Relaxed structures: InAuPdSn

In InAuPdSn, every Pd atom was replaced by Cu, Ag or Pt. Each began in the structure of InAuPdSn, and the atoms and the lattice relaxed within its symmetry.

InAuPdSn (P3m1), relaxed in PBE (VASP):
{"group": "P3m1", "cell": {"a": 4.232, "c": 5.648}, "sites": [["Au", "1a", 0, 0, 0.4985], ["In", "1b", "1/3", "2/3", 0.2355], ["Pd", "1a", 0, 0, 0.997], ["Sn", "1c", "2/3", "1/3", 0.7691]]}

InAuPdSn (P3m1), relaxed in r2SCAN (our DFT code):
{"group": "P3m1", "cell": {"a": 4.188, "c": 5.588}, "sites": [["Au", "1a", 0, 0, 0.4985], ["In", "1b", "1/3", "2/3", 0.2359], ["Pd", "1a", 0, 0, 0.9976], ["Sn", "1c", "2/3", "1/3", 0.7681]]}

InAuCuSn (P3m1), relaxed in PBEsol (our DFT code):
{"group": "P3m1", "cell": {"a": 4.195, "c": 5.247}, "sites": [["Au", "1a", 0, 0, 0.4984], ["Cu", "1a", 0, 0, 0.9986], ["In", "1b", "1/3", "2/3", 0.2289], ["Sn", "1c", "2/3", "1/3", 0.7741]]}

InAuCuSn (P3m1), relaxed in r2SCAN (our DFT code):
{"group": "P3m1", "cell": {"a": 4.219, "c": 5.284}, "sites": [["Au", "1a", 0, 0, 0.4982], ["Cu", "1a", 0, 0, 0.9983], ["In", "1b", "1/3", "2/3", 0.2287], ["Sn", "1c", "2/3", "1/3", 0.7748]]}

InAuAgSn (P3m1), relaxed in PBEsol (our DFT code):
{"group": "P3m1", "cell": {"a": 4.268, "c": 5.603}, "sites": [["Ag", "1a", 0, 0, 0.0011], ["Au", "1a", 0, 0, 0.4996], ["In", "1b", "1/3", "2/3", 0.2572], ["Sn", "1c", "2/3", "1/3", 0.7422]]}

InAuAgSn (P3m1), relaxed in PBE (VASP):
{"group": "P3m1", "cell": {"a": 4.351, "c": 5.731}, "sites": [["Ag", "1a", 0, 0, 0.0012], ["Au", "1a", 0, 0, 0.5001], ["In", "1b", "1/3", "2/3", 0.2589], ["Sn", "1c", "2/3", "1/3", 0.7398]]}

InAuAgSn (P3m1), relaxed in r2SCAN (our DFT code):
{"group": "P3m1", "cell": {"a": 4.299, "c": 5.667}, "sites": [["Ag", "1a", 0, 0, 0.0013], ["Au", "1a", 0, 0, 0.4995], ["In", "1b", "1/3", "2/3", 0.2603], ["Sn", "1c", "2/3", "1/3", 0.7389]]}

InAuPtSn (P3m1), relaxed in PBE (VASP):
{"group": "P3m1", "cell": {"a": 4.298, "c": 5.5}, "sites": [["Au", "1a", 0, 0, 0.4972], ["In", "1b", "1/3", "2/3", 0.2312], ["Pt", "1a", 0, 0, 0.997], ["Sn", "1c", "2/3", "1/3", 0.7746]]}

InAuPtSn (P3m1), relaxed in r2SCAN (our DFT code):
{"group": "P3m1", "cell": {"a": 4.249, "c": 5.462}, "sites": [["Au", "1a", 0, 0, 0.4973], ["In", "1b", "1/3", "2/3", 0.2318], ["Pt", "1a", 0, 0, 0.9975], ["Sn", "1c", "2/3", "1/3", 0.7734]]}

InAuAgSn (P3m1), held on the lattice of InAuPdSn, relaxed in PBEsol (our DFT code):
{"group": "P3m1", "cell": {"a": 4.185, "c": 5.486}, "sites": [["Ag", "1a", 0, 0, 0.0009], ["Au", "1a", 0, 0, 0.4996], ["In", "1b", "1/3", "2/3", 0.2543], ["Sn", "1c", "2/3", "1/3", 0.7451]]}

InAuAgSn (P3m1), held on the lattice of InAuPdSn, relaxed in PBE (VASP):
{"group": "P3m1", "cell": {"a": 4.232, "c": 5.648}, "sites": [["Ag", "1a", 0, 0, 0.001], ["Au", "1a", 0, 0, 0.5001], ["In", "1b", "1/3", "2/3", 0.2556], ["Sn", "1c", "2/3", "1/3", 0.7433]]}

InAuAgSn (P3m1), held on the lattice of InAuPdSn, relaxed in r2SCAN (our DFT code):
{"group": "P3m1", "cell": {"a": 4.188, "c": 5.588}, "sites": [["Ag", "1a", 0, 0, 0.0012], ["Au", "1a", 0, 0, 0.4996], ["In", "1b", "1/3", "2/3", 0.2564], ["Sn", "1c", "2/3", "1/3", 0.7428]]}
